Trigonal Ba2SrCd2 from first principles

This crystal was modelled from Ba2SrIn2 (P-3m1) by replacing In by Cd.

The geometry is from r2SCAN (our DFT code, 500 eV cutoff) under symmetry constraints. Values from the hybrid HSE06 (our DFT code) follow a separate relaxation.

Computing times, on virtual CPUs of a shared AMD EPYC server
Method | k-points | One run
r2SCAN (our DFT code) | 7×7×5 | 44 s on 1 CPU
r2SCAN+D4 (our DFT code) | 7×7×5 | 57 s on 2 CPUs
HSE06 (our DFT code) | 6×6×4 | 40 s on 4 CPUs
HISS+SOC (our DFT code) | 6×6×4 | 4.5 min on 12 CPUs
One run is the wall time to compute the 5-atom cell from scratch, at fixed geometry with those k-points, plus any analysis of its bands, orbitals and charges, which differs between methods.

The plasma energy is the unscreened one, from the bands' slopes on the Fermi surface, which was sampled on a fine grid of its own, and not on the k-mesh. It is not the plasmon's energy, which is shifted by transitions between bands. Among metals that have been measured, Drude fits to optical data mostly come within 10% of such values for simple and noble metals. They are up to about 40% lower for transition metals and their compounds, and lower still for strongly correlated ones. The mean over directions is a root mean square. The resistivity is only the part that phonons cause in a perfect, ordered crystal, by the Boltzmann equation with harmonic phonons and no thermal expansion. In tests, half of 74 compounds measured 1.1 to 2 times r2SCAN's value, or 1.2 to 2.1 times PBEsol's, in part from their defects. A quarter measured more, carbides often several times as much, and a few about a third less than was computed. With a mean free path under about 3 nm a real metal's resistivity begins to saturate. That is left out, and may be why PBEsol puts titanium's and vanadium's about 25% high. Vanadium's is 60% high in r2SCAN, which makes its coupling too strong. The mean over directions is the inverse of the mean conductivity, and is near a polycrystal's value. HSE06 tends to make a metal's bands too wide and its moments too large, so a GGA is often nearer to measurement.

The crystal is trigonal (P-3m1). Its primitive cell in POSCAR format:
Ba2SrCd2
1.0
5.7959 0 0
-2.898 5.0194 0
0 0 7.3136
Sr Cd Ba
1 2 2
Direct
0 0 0
0.3333 0.6667 0.8604
0.6667 0.3333 0.1396
0.3333 0.6667 0.3338
0.6667 0.3333 0.6662

Property | r2SCAN | HSE06
Formation energy (eV/atom) | −0.243 | −0.202
Volume per atom (Å³) | 42.55 | 44.19
Resistivity from phonons at 300 K (mean over directions), in μΩ cm | 88 | n/a
Drude plasma energy (mean over directions), in eV | 2.77 | n/a

It has no band gap in r2SCAN. It has none in HSE06 or HISS+SOC either. Local-orbital LDA in the program SIESTA disagrees on the volume per atom, giving 34.54 Å³.

At 0 K, r2SCAN finds no imaginary vibration in a supercell of 40 atoms.